Relaxed structures: Pt4SSe4Te3

Shear strain was applied to Pt4SSe4Te3 between [010] and [001]. The strain is the decrease of the right angle between them, in hundredths of a radian. Indices refer to the conventional cell of the ordered crystal (Pm). Only the atoms relaxed in the strained cells.

Pt4SSe4Te3 (Pm), relaxed in PBE+D3(BJ) (VASP):
{"group": "Pm", "cell": {"a": 6.675, "b": 3.869, "c": 9.786, "beta": 90.45}, "sites": [["Pt", "1a", 0.0086, 0, 0.5062], ["Pt", "1a", 0.0095, 0, 0.9923], ["Pt", "1b", 0.4905, 0.5, 0.5124], ["Pt", "1b", 0.4914, 0.5, 0.998], ["S", "1a", 0.3316, 0, 0.6296], ["Se", "1a", 0.3334, 0, 0.1308], ["Se", "1b", 0.1669, 0.5, 0.3779], ["Se", "1b", 0.167, 0.5, 0.8603], ["Se", "1b", 0.8385, 0.5, 0.6325], ["Te", "1a", 0.6612, 0, 0.3724], ["Te", "1a", 0.6623, 0, 0.8542], ["Te", "1b", 0.8391, 0.5, 0.1334]]}

Pt4SSe4Te3 (Pm), +1.2% shear strain between [010] and [001], relaxed in r2SCAN+D3(BJ) (VASP):
12
Lattice="-0.0003 -0.0382 6.627 3.8433 0.0245 0.0001 0.0583 10.3198 0.025" pbc="T T T"
Pt 0.032 5.237 0.064
Pt 0.059 10.235 0.085
Se 1.96 3.987 1.123
Se 1.987 8.942 1.137
Se 3.833 1.279 2.207
S 3.867 6.467 2.206
Pt 1.95 5.28 3.268
Pt 1.976 10.273 3.286
Te 0.035 3.876 4.4
Te 0.061 8.845 4.424
Te 1.916 1.289 5.552
Se 1.949 6.46 5.558

Pt4SSe4Te3 (Pm), +1.2% shear strain between [010] and [001], relaxed in PBE+D3(BJ) (VASP):
12
Lattice="-0.0003 -0.0525 6.675 3.8688 0.0232 0 0.0587 9.7864 -0.0003" pbc="T T T"
Pt 0.032 4.954 0.057
Pt 0.061 9.71 0.063
Se 1.971 3.702 1.113
Se 2.001 8.422 1.115
Se 3.86 1.285 2.226
S 3.892 6.168 2.213
Pt 1.961 5 3.274
Pt 1.99 9.753 3.28
Te 0.031 3.611 4.413
Te 0.061 8.325 4.421
Te 1.932 1.272 5.601
Se 1.962 6.157 5.596

Pt4SSe4Te3 (Pm), +2.4% shear strain between [010] and [001], relaxed in r2SCAN+D3(BJ) (VASP):
12
Lattice="-0.0006 -0.0382 6.627 3.8433 0.049 0.0001 0.1167 10.3198 0.025" pbc="T T T"
Pt 0.064 5.236 0.062
Pt 0.118 10.236 0.086
Se 1.999 3.999 1.122
Se 2.051 8.955 1.138
Se 3.823 1.304 2.209
S 3.89 6.49 2.205
Pt 1.979 5.291 3.266
Pt 2.031 10.287 3.287
Te 0.069 3.876 4.398
Te 0.122 8.846 4.425
Te 1.909 1.301 5.554
Se 1.976 6.47 5.557

Pt4SSe4Te3 (Pm), +2.4% shear strain between [010] and [001], relaxed in PBE+D3(BJ) (VASP):
12
Lattice="-0.0006 -0.0525 6.675 3.8688 0.0464 0 0.1174 9.7864 -0.0003" pbc="T T T"
Pt 0.063 4.954 0.057
Pt 0.123 9.71 0.064
Se 2.008 3.714 1.113
Se 2.067 8.435 1.116
Se 3.852 1.308 2.226
S 3.914 6.19 2.212
Pt 1.988 5.012 3.273
Pt 2.045 9.765 3.28
Te 0.062 3.612 4.413
Te 0.121 8.326 4.422
Te 1.929 1.283 5.602
Se 1.99 6.167 5.596

Pt4SSe4Te3 (Pm), +3.6% shear strain between [010] and [001], relaxed in r2SCAN+D3(BJ) (VASP):
12
Lattice="-0.0009 -0.0382 6.627 3.8433 0.0734 0.0002 0.175 10.3198 0.025" pbc="T T T"
Pt 0.096 5.234 0.061
Pt 0.177 10.237 0.088
Se 2.037 4.01 1.12
Se 2.117 8.969 1.139
Se 3.813 1.329 2.21
S 3.913 6.512 2.204
Pt 2.007 5.303 3.265
Pt 2.085 10.301 3.289
Te 0.104 3.877 4.396
Te 0.184 8.849 4.426
Te 1.903 1.313 5.556
Se 2.002 6.48 5.556

Pt4SSe4Te3 (Pm), +3.6% shear strain between [010] and [001], relaxed in PBE+D3(BJ) (VASP):
12
Lattice="-0.0009 -0.0525 6.675 3.8688 0.0696 0 0.1762 9.7864 -0.0003" pbc="T T T"
Pt 0.094 4.953 0.056
Pt 0.184 9.71 0.065
Se 2.044 3.726 1.112
Se 2.134 8.447 1.117
Se 3.843 1.33 2.227
S 3.937 6.212 2.211
Pt 2.015 5.024 3.272
Pt 2.101 9.777 3.281
Te 0.094 3.613 4.412
Te 0.182 8.328 4.423
Te 1.927 1.293 5.603
Se 2.017 6.177 5.595
